Sn3Ge4Si5 (P3m1)

The starting structure is that of Ge (P6_3/mmc), with 5/12 of the Ge replaced by Si and 1/4 of the Ge replaced by Sn in one ordered arrangement.

Method
We optimised the atoms and lattice with plane-wave PBEsol in GPAW, keeping the symmetry. For comparison we relaxed it with the machine-learned potential PET-OMAD-S.

Computing times, on virtual CPUs of a shared server
Method | k-points | One run
PBEsol (GPAW) | 8×8×2 | 2.6 min on 4 CPUs
TASK (GPAW) | 8×8×2 | 3.5 min on 2 CPUs
HSE06 (VASP) | 4×4×1 | not given
PET-OMAD-S | n/a | under 1 s on 1 CPU
One run is the wall time to compute the 12-atom cell from scratch, at fixed geometry with those k-points, plus any analysis of its bands, orbitals and charges, which differs between methods.

Properties
Property | Method and value
Formation energy (eV/atom) | PBEsol gives 0.106, PET-OMAD-S gives 0.091
Volume per atom (Å³) | PBEsol gives 24.26, PET-OMAD-S gives 24.17
Bulk modulus (GPa) | PET-OMAD-S gives 63

It has no band gap in PBEsol.

Stability
At 0 K, PET-OMAD-S finds no imaginary vibration in a supercell of 48 atoms. In PBEsol it is unstable against its elements.

Structure
{"space_group": "P3m1 (No. 156)", "abc_angstrom": [4.074, 4.074, 20.258], "angles": [90, 90, 120], "sites": [["Si", "1a", 0, 0, 0.9815], ["Si", "1a", 0, 0, 0.8645], ["Si", "1b", 0.3333, 0.6667, 0.7075], ["Si", "1b", 0.3333, 0.6667, 0.1388], ["Si", "1a", 0, 0, 0.1728], ["Ge", "1b", 0.3333, 0.6667, 0.8271], ["Ge", "1b", 0.3333, 0.6667, 0.4718], ["Ge", "1a", 0, 0, 0.292], ["Ge", "1b", 0.3333, 0.6667, 0.0187], ["Sn", "1a", 0, 0, 0.6607], ["Sn", "1a", 0, 0, 0.5222], ["Sn", "1b", 0.3333, 0.6667, 0.3425]]}